Relaxed structures: Ba7GaBi2O2

In Ba7GaBi2O2, every Ga atom was replaced by Al, Sc or Fe. Each began in the structure of Ba7GaBi2O2, and the atoms and the lattice relaxed within its symmetry.

Ba7GaBi2O2 (I4/mmm), relaxed in PBEsol (VASP):
{"group": "I4/mmm", "cell": {"a": 5.287, "c": 28.864}, "sites": [["Ba", "2a", 0, 0, 0], ["Ba", "4e", 0, 0, 0.1982], ["Ba", "8g", 0, 0.5, 0.0935], ["Bi", "4e", 0, 0, 0.3209], ["Ga", "2b", 0, 0, 0.5], ["O", "4e", 0, 0, 0.0962]]}

Ba7AlBi2O2 (I4/mmm), relaxed in PBEsol (VASP):
{"group": "I4/mmm", "cell": {"a": 5.302, "c": 28.954}, "sites": [["Al", "2b", 0, 0, 0.5], ["Ba", "2a", 0, 0, 0], ["Ba", "4e", 0, 0, 0.1982], ["Ba", "8g", 0, 0.5, 0.0945], ["Bi", "4e", 0, 0, 0.3205], ["O", "4e", 0, 0, 0.0974]]}

Ba7ScBi2O2 (I4/mmm), relaxed in PBEsol (VASP):
{"group": "I4/mmm", "cell": {"a": 5.246, "c": 31.144}, "sites": [["Ba", "2a", 0, 0, 0], ["Ba", "4e", 0, 0, 0.2011], ["Ba", "8g", 0, 0.5, 0.1049], ["Bi", "4e", 0, 0, 0.3168], ["O", "4e", 0, 0, 0.1168], ["Sc", "2b", 0, 0, 0.5]]}

Ba7FeBi2O2 (I4/mmm), spin-polarized, relaxed in PBEsol (VASP) (doubtful: two programs disagree under PBEsol):
{"group": "I4/mmm", "cell": {"a": 5.291, "c": 28.429}, "sites": [["Ba", "2a", 0, 0, 0], ["Ba", "4e", 0, 0, 0.1968], ["Ba", "8g", 0, 0.5, 0.0925], ["Bi", "4e", 0, 0, 0.3221], ["Fe", "2b", 0, 0, 0.5], ["O", "4e", 0, 0, 0.0986]]}

Ba7ScBi2O2 (I4/mmm), held on the lattice of Ba7GaBi2O2, relaxed in r2SCAN (VASP):
{"group": "I4/mmm", "cell": {"a": 5.347, "c": 29.521}, "sites": [["Ba", "2a", 0, 0, 0], ["Ba", "4e", 0, 0, 0.1994], ["Ba", "8g", 0, 0.5, 0.1008], ["Bi", "4e", 0, 0, 0.3179], ["O", "4e", 0, 0, 0.1058], ["Sc", "2b", 0, 0, 0.5]]}

Ba7ScBi2O2 (I4/mmm), held on the lattice of Ba7GaBi2O2, relaxed in PBEsol (VASP):
{"group": "I4/mmm", "cell": {"a": 5.287, "c": 28.868}, "sites": [["Ba", "2a", 0, 0, 0], ["Ba", "4e", 0, 0, 0.1981], ["Ba", "8g", 0, 0.5, 0.0985], ["Bi", "4e", 0, 0, 0.3195], ["O", "4e", 0, 0, 0.1047], ["Sc", "2b", 0, 0, 0.5]]}
